Relaxed structures: MgHg2ZnTe4

In MgHg2ZnTe4, a fraction x of the Zn atoms was replaced by Mn. Every composition used one cell of 16 atoms with 2 of these sites, and the atoms and the lattice relaxed.

Mg2Hg4MnZnTe8 (I-42m), spin-polarized, relaxed in PBEsol:
{"group": "I-42m", "cell": {"a": 6.411, "c": 25.411}, "sites": [["Hg", "8h", 0, 0.5, 0.1212], ["Mg", "4e", 0, 0, 0.2495], ["Mn", "2b", 0, 0, 0.5], ["Te", "8i", 0.2476, 0.2476, 0.0554], ["Te", "8i", 0.2491, 0.2491, 0.3133], ["Zn", "2a", 0, 0, 0]]}

Mg2Hg4MnZnTe8 (I-42m), spin-polarized, relaxed in r2SCAN:
{"group": "I-42m", "cell": {"a": 6.473, "c": 25.66}, "sites": [["Hg", "8h", 0, 0.5, 0.1221], ["Mg", "4e", 0, 0, 0.2494], ["Mn", "2b", 0, 0, 0.5], ["Te", "8i", 0.2449, 0.2449, 0.0565], ["Te", "8i", 0.2488, 0.2488, 0.3122], ["Zn", "2a", 0, 0, 0]]}

MgHg2MnTe4 (P-4m2), spin-polarized, relaxed in PBEsol:
{"group": "P-4m2", "cell": {"a": 4.562, "c": 12.677}, "sites": [["Hg", "2e", 0, 0, 0.244], ["Mg", "1c", 0.5, 0.5, 0.5], ["Mn", "1b", 0.5, 0.5, 0], ["Te", "2g", 0, 0.5, 0.1125], ["Te", "2g", 0, 0.5, 0.6257]]}

MgHg2MnTe4 (P-4m2), spin-polarized, relaxed in r2SCAN:
{"group": "P-4m2", "cell": {"a": 4.608, "c": 12.844}, "sites": [["Hg", "2e", 0, 0, 0.2468], ["Mg", "1c", 0.5, 0.5, 0.5], ["Mn", "1b", 0.5, 0.5, 0], ["Te", "2g", 0, 0.5, 0.1163], ["Te", "2g", 0, 0.5, 0.6231]]}
